Relaxed structures: TiCrNiAl

A uniaxial stress strained TiCrNiAl along [001]. Positive strain is tensile. The atoms and the rest of the lattice relaxed, so that the only stress is the imposed one.

TiCrNiAl (F-43m), spin-polarized, relaxed in AM05 (VASP):
{"group": "F-43m", "cell": {"a": 5.886}, "sites": [["Al", "4b", 0, 0, 0.5], ["Cr", "4d", 0.25, 0.25, 0.75], ["Ni", "4c", 0.25, 0.25, 0.25], ["Ti", "4a", 0, 0, 0]]}

TiCrNiAl (F-43m), spin-polarized, relaxed in HSE06 (our DFT code):
{"group": "F-43m", "cell": {"a": 6.077}, "sites": [["Al", "4b", 0, 0, 0.5], ["Cr", "4d", 0.25, 0.25, 0.75], ["Ni", "4c", 0.25, 0.25, 0.25], ["Ti", "4a", 0, 0, 0]]}

TiCrNiAl (F-43m), -2.4% uniaxial strain along [001], spin-polarized, relaxed in r2SCAN (our DFT code):
{"group": "I-4m2", "cell": {"a": 4.336, "c": 5.927}, "sites": [["Al", "2b", 0, 0, 0.5], ["Cr", "2c", 0, 0.5, 0.25], ["Ni", "2d", 0, 0.5, 0.75], ["Ti", "2a", 0, 0, 0]]}

TiCrNiAl (F-43m), -2.4% uniaxial strain along [001], spin-polarized, relaxed in PBEsol (our DFT code):
{"group": "I-4m2", "cell": {"a": 4.207, "c": 5.748}, "sites": [["Al", "2b", 0, 0, 0.5], ["Cr", "2d", 0, 0.5, 0.75], ["Ni", "2c", 0, 0.5, 0.25], ["Ti", "2a", 0, 0, 0]]}

TiCrNiAl (F-43m), -2.4% uniaxial strain along [001], spin-polarized, relaxed in AM05 (VASP):
{"group": "I-4m2", "cell": {"a": 4.202, "c": 5.745}, "sites": [["Al", "2b", 0, 0, 0.5], ["Cr", "2d", 0, 0.5, 0.75], ["Ni", "2c", 0, 0.5, 0.25], ["Ti", "2a", 0, 0, 0]]}

TiCrNiAl (F-43m), -2.4% uniaxial strain along [001], spin-polarized, relaxed in HSE06 (our DFT code):
{"group": "I-4m2", "cell": {"a": 4.337, "c": 5.931}, "sites": [["Al", "2b", 0, 0, 0.5], ["Cr", "2c", 0, 0.5, 0.25], ["Ni", "2d", 0, 0.5, 0.75], ["Ti", "2a", 0, 0, 0]]}

TiCrNiAl (F-43m), -1.2% uniaxial strain along [001], spin-polarized, relaxed in r2SCAN (our DFT code):
{"group": "I-4m2", "cell": {"a": 4.315, "c": 6.0}, "sites": [["Al", "2b", 0, 0, 0.5], ["Cr", "2d", 0, 0.5, 0.75], ["Ni", "2c", 0, 0.5, 0.25], ["Ti", "2a", 0, 0, 0]]}

TiCrNiAl (F-43m), -1.2% uniaxial strain along [001], spin-polarized, relaxed in PBEsol (our DFT code):
{"group": "I-4m2", "cell": {"a": 4.186, "c": 5.819}, "sites": [["Al", "2b", 0, 0, 0.5], ["Cr", "2c", 0, 0.5, 0.25], ["Ni", "2d", 0, 0.5, 0.75], ["Ti", "2a", 0, 0, 0]]}

TiCrNiAl (F-43m), -1.2% uniaxial strain along [001], spin-polarized, relaxed in AM05 (VASP):
{"group": "I-4m2", "cell": {"a": 4.182, "c": 5.815}, "sites": [["Al", "2b", 0, 0, 0.5], ["Cr", "2c", 0, 0.5, 0.25], ["Ni", "2d", 0, 0.5, 0.75], ["Ti", "2a", 0, 0, 0]]}

TiCrNiAl (F-43m), -1.2% uniaxial strain along [001], spin-polarized, relaxed in HSE06 (our DFT code):
{"group": "I-4m2", "cell": {"a": 4.317, "c": 6.004}, "sites": [["Al", "2b", 0, 0, 0.5], ["Cr", "2d", 0, 0.5, 0.75], ["Ni", "2c", 0, 0.5, 0.25], ["Ti", "2a", 0, 0, 0]]}

TiCrNiAl (F-43m), +1.2% uniaxial strain along [001], spin-polarized, relaxed in r2SCAN (our DFT code):
{"group": "I-4m2", "cell": {"a": 4.274, "c": 6.146}, "sites": [["Al", "2b", 0, 0, 0.5], ["Cr", "2d", 0, 0.5, 0.75], ["Ni", "2c", 0, 0.5, 0.25], ["Ti", "2a", 0, 0, 0]]}

TiCrNiAl (F-43m), +1.2% uniaxial strain along [001], spin-polarized, relaxed in PBEsol (our DFT code):
{"group": "I-4m2", "cell": {"a": 4.144, "c": 5.96}, "sites": [["Al", "2b", 0, 0, 0.5], ["Cr", "2d", 0, 0.5, 0.75], ["Ni", "2c", 0, 0.5, 0.25], ["Ti", "2a", 0, 0, 0]]}

TiCrNiAl (F-43m), +1.2% uniaxial strain along [001], spin-polarized, relaxed in AM05 (VASP):
{"group": "I-4m2", "cell": {"a": 4.142, "c": 5.956}, "sites": [["Al", "2b", 0, 0, 0.5], ["Cr", "2d", 0, 0.5, 0.75], ["Ni", "2c", 0, 0.5, 0.25], ["Ti", "2a", 0, 0, 0]]}

TiCrNiAl (F-43m), +1.2% uniaxial strain along [001], spin-polarized, relaxed in HSE06 (our DFT code):
{"group": "I-4m2", "cell": {"a": 4.277, "c": 6.15}, "sites": [["Al", "2b", 0, 0, 0.5], ["Cr", "2d", 0, 0.5, 0.75], ["Ni", "2c", 0, 0.5, 0.25], ["Ti", "2a", 0, 0, 0]]}

TiCrNiAl (F-43m), +2.4% uniaxial strain along [001], spin-polarized, relaxed in r2SCAN (our DFT code):
{"group": "I-4m2", "cell": {"a": 4.254, "c": 6.219}, "sites": [["Al", "2b", 0, 0, 0.5], ["Cr", "2d", 0, 0.5, 0.75], ["Ni", "2c", 0, 0.5, 0.25], ["Ti", "2a", 0, 0, 0]]}

TiCrNiAl (F-43m), +2.4% uniaxial strain along [001], spin-polarized, relaxed in PBEsol (our DFT code):
{"group": "I-4m2", "cell": {"a": 4.124, "c": 6.031}, "sites": [["Al", "2b", 0, 0, 0.5], ["Cr", "2d", 0, 0.5, 0.75], ["Ni", "2c", 0, 0.5, 0.25], ["Ti", "2a", 0, 0, 0]]}

TiCrNiAl (F-43m), +2.4% uniaxial strain along [001], spin-polarized, relaxed in AM05 (VASP):
{"group": "I-4m2", "cell": {"a": 4.123, "c": 6.027}, "sites": [["Al", "2b", 0, 0, 0.5], ["Cr", "2d", 0, 0.5, 0.75], ["Ni", "2c", 0, 0.5, 0.25], ["Ti", "2a", 0, 0, 0]]}

TiCrNiAl (F-43m), +2.4% uniaxial strain along [001], spin-polarized, relaxed in HSE06 (our DFT code):
{"group": "I-4m2", "cell": {"a": 4.258, "c": 6.222}, "sites": [["Al", "2b", 0, 0, 0.5], ["Cr", "2d", 0, 0.5, 0.75], ["Ni", "2c", 0, 0.5, 0.25], ["Ti", "2a", 0, 0, 0]]}

TiCrNiAl (F-43m), +2.4% uniaxial strain along [001], other dimensions held, spin-polarized, relaxed in r2SCAN (our DFT code):
{"group": "I-4m2", "cell": {"a": 4.294, "c": 6.219}, "sites": [["Al", "2b", 0, 0, 0.5], ["Cr", "2d", 0, 0.5, 0.75], ["Ni", "2c", 0, 0.5, 0.25], ["Ti", "2a", 0, 0, 0]]}

TiCrNiAl (F-43m), +2.4% uniaxial strain along [001], other dimensions held, spin-polarized, relaxed in HSE06 (our DFT code):
{"group": "I-4m2", "cell": {"a": 4.297, "c": 6.222}, "sites": [["Al", "2b", 0, 0, 0.5], ["Cr", "2d", 0, 0.5, 0.75], ["Ni", "2c", 0, 0.5, 0.25], ["Ti", "2a", 0, 0, 0]]}
